Relaxed structures: Mg3MnTe4

In Mg3MnTe4, every Mn atom was replaced by Fe or Zn. Each began in the structure of Mg3MnTe4, and the atoms and the lattice relaxed within its symmetry.

Mg3ZnTe4 (P-4m2), relaxed in LDA (VASP):
{"group": "P-4m2", "cell": {"a": 4.424, "c": 12.707}, "sites": [["Mg", "1c", 0.5, 0.5, 0.5], ["Mg", "2e", 0, 0, 0.2422], ["Te", "2g", 0, 0.5, 0.371], ["Te", "2g", 0, 0.5, 0.8871], ["Zn", "1b", 0.5, 0.5, 0]]}
